Relaxed structures: YbNi2B2C

In YbNi2B2C, one C atom in 5 was replaced by P or Ge. All runs used one cell of 30 atoms, in which the atoms and the lattice relaxed.

YbNi2B2C (I4/mmm), relaxed in r2SCAN:
{"group": "I4/mmm", "cell": {"a": 3.496, "c": 10.354}, "sites": [["B", "4e", 0, 0, 0.357], ["C", "2b", 0, 0, 0.5], ["Ni", "4d", 0, 0.5, 0.25], ["Yb", "2a", 0, 0, 0]]}

YbNi2B2C (I4/mmm), relaxed in PBEsol:
{"group": "I4/mmm", "cell": {"a": 3.47, "c": 10.33}, "sites": [["B", "4e", 0, 0, 0.3565], ["C", "2b", 0, 0, 0.5], ["Ni", "4d", 0, 0.5, 0.25], ["Yb", "2a", 0, 0, 0]]}

YbNi2B2C (I4/mmm), relaxed in HSE06:
{"group": "I4/mmm", "cell": {"a": 3.596, "c": 9.905}, "sites": [["B", "4e", 0, 0, 0.3515], ["C", "2b", 0, 0, 0.5], ["Ni", "4d", 0, 0.5, 0.25], ["Yb", "2a", 0, 0, 0]]}

P substituting for C in YbNi2B2C (I4/mmm), 1 in 5, relaxed in r2SCAN:
{"group": "I4/m", "cell": {"a": 7.961, "c": 10.381}, "sites": [["B", "4e", 0, 0, 0.1876], ["B", "16i", 0.1006, 0.3014, 0.3571], ["C", "8h", 0.1042, 0.2998, 0.5], ["Ni", "4d", 0, 0.5, 0.25], ["Ni", "16i", 0.1014, 0.7951, 0.2542], ["P", "2a", 0, 0, 0], ["Yb", "2b", 0, 0, 0.5], ["Yb", "8h", 0.1042, 0.3132, 0]]}

P substituting for C in YbNi2B2C (I4/mmm), 1 in 5, relaxed in PBEsol:
{"group": "I4/m", "cell": {"a": 7.905, "c": 10.344}, "sites": [["B", "4e", 0, 0, 0.1862], ["B", "16i", 0.1005, 0.3012, 0.3564], ["C", "8h", 0.1043, 0.2997, 0.5], ["Ni", "4d", 0, 0.5, 0.25], ["Ni", "16i", 0.1014, 0.795, 0.254], ["P", "2a", 0, 0, 0], ["Yb", "2b", 0, 0, 0.5], ["Yb", "8h", 0.1044, 0.3135, 0]]}

P substituting for C in YbNi2B2C (I4/mmm), 1 in 5, relaxed in HSE06:
{"group": "I4/m", "cell": {"a": 8.198, "c": 9.899}, "sites": [["B", "4e", 0, 0, 0.1979], ["B", "16i", 0.0996, 0.2989, 0.3514], ["C", "8h", 0.1026, 0.2994, 0.5], ["Ni", "4d", 0, 0.5, 0.25], ["Ni", "16i", 0.1012, 0.7956, 0.2511], ["P", "2a", 0, 0, 0], ["Yb", "2b", 0, 0, 0.5], ["Yb", "8h", 0.105, 0.3133, 0]]}

Ge substituting for C in YbNi2B2C (I4/mmm), 1 in 5, relaxed in r2SCAN:
{"group": "I4", "cell": {"a": 8.006, "c": 10.276}, "sites": [["B", "2a", 0, 0, 0.2556], ["B", "2a", 0, 0, 0.8381], ["B", "8c", 0.0966, 0.2958, 0.4663], ["B", "8c", 0.1005, 0.302, 0.7534], ["C", "8c", 0.1019, 0.2993, 0.6096], ["Ge", "2a", 0, 0, 0.0411], ["Ni", "4b", 0, 0.5, 0.3619], ["Ni", "8c", 0.0967, 0.8028, 0.3543], ["Ni", "8c", 0.1056, 0.7914, 0.8599], ["Yb", "2a", 0, 0, 0.5998], ["Yb", "8c", 0.1072, 0.3146, 0.1155]]}

Ge substituting for C in YbNi2B2C (I4/mmm), 1 in 5, relaxed in PBEsol:
{"group": "I4", "cell": {"a": 7.947, "c": 10.234}, "sites": [["B", "2a", 0, 0, 0.2528], ["B", "2a", 0, 0, 0.8338], ["B", "8c", 0.0957, 0.2947, 0.466], ["B", "8c", 0.0999, 0.3013, 0.7548], ["C", "8c", 0.1022, 0.299, 0.6101], ["Ge", "2a", 0, 0, 0.0389], ["Ni", "4b", 0, 0.5, 0.3626], ["Ni", "8c", 0.0969, 0.8031, 0.3538], ["Ni", "8c", 0.1057, 0.7911, 0.8609], ["Yb", "2a", 0, 0, 0.5985], ["Yb", "8c", 0.1072, 0.3152, 0.1157]]}

Ge substituting for C in YbNi2B2C (I4/mmm), 1 in 5, relaxed in HSE06:
{"group": "I4", "cell": {"a": 8.246, "c": 9.836}, "sites": [["B", "2a", 0, 0, 0.2827], ["B", "2a", 0, 0, 0.8643], ["B", "8c", 0.0978, 0.296, 0.4567], ["B", "8c", 0.0991, 0.2967, 0.7555], ["C", "8c", 0.1033, 0.2989, 0.606], ["Ge", "2a", 0, 0, 0.0729], ["Ni", "4b", 0, 0.5, 0.3579], ["Ni", "8c", 0.0991, 0.7989, 0.3518], ["Ni", "8c", 0.1027, 0.7941, 0.8597], ["Yb", "2a", 0, 0, 0.5998], ["Yb", "8c", 0.1089, 0.3196, 0.1101]]}
